Computed properties of Rh4Co (C2/m)

The starting structure is a calculated one from the Alexandria database (agm003193472).

Method
VASP relaxed the cell in r2SCAN, with PBE PAW potentials (Co, Rh_pv), a 450 eV cutoff, Gaussian smearing of 0.1 eV. That geometry also served for SOGGA (VASP). A copy was also relaxed with PBEsol (VASP) and the machine-learned potential SevenNet-l3i5.

Computing times, on virtual CPUs of a shared Intel Xeon server
Method | k-points | One run
r2SCAN (VASP) | 13×13×13 | not given
PBEsol (VASP) | 13×13×13 | not given
SOGGA (VASP) | 13×13×13 | not given
SevenNet-l3i5 | n/a | under 1 s on 1 CPU
PBEsol+DMFT (w2dynamics) | 14×14×14 | 13 min on 16 CPUs
One run is the wall time to compute the 5-atom cell from scratch, at fixed geometry with those k-points, plus any analysis of its bands, orbitals and charges, which differs between methods. DMFT's k-points and times are for primitive cells, which can have fewer atoms, and one run covers its bands and all the iterations of its loop.

r2SCAN tends to overstate a metal's moments. SOGGA is a GGA for solids, which keeps the gradient expansion to second order. The density of states is a broadened average over interpolated bands, and can be 20% or more from the value at the Fermi level itself. The spins were started parallel, and another order may lie lower.

Structure
Monoclinic, C2/m (No. 12), with a = 8.820 Å, b = 2.670 Å, c = 6.518 Å, β = 119.8°
Co 2a (0, 0, 0)
Rh 4i (0.796, 0, 0.194), 4i (0.600, 0, 0.396)

Properties
Property | r2SCAN | PBEsol | SevenNet-l3i5 | SOGGA
Formation energy (eV/atom) | 0.030 | 0.039 | 0.042 | n/a
Spin moment per atom (μB) | 0.60 | 0.40 | n/a | 0.44
Volume per atom (Å³) | 13.32 | 12.96 | 13.58 | n/a
Bulk modulus (GPa) | n/a | n/a | 246 | n/a
Density of states at E_F (states/eV per atom) | 1.23 | 1.34 | n/a | 1.37

It has no band gap in r2SCAN, and the states at the Fermi level are mainly Rh d and Co d. Dynamical mean-field theory (PBEsol+DMFT in w2dynamics; U = 7.3 eV and J = 0.88 eV on Co d; U = 4.5 eV and J = 0.67 eV on Rh d) describes the paramagnet at 600 K. Such results depend on U and J. The paramagnet is a metal whose quasiparticles are damped, so its mass enhancement is rough. It has a mass enhancement of 1.8 and unscreened d moments of up to 1.0 μB.

Stability
At 0 K, SevenNet-l3i5 finds no imaginary vibration in a supercell of 80 atoms. In r2SCAN it is unstable against its elements.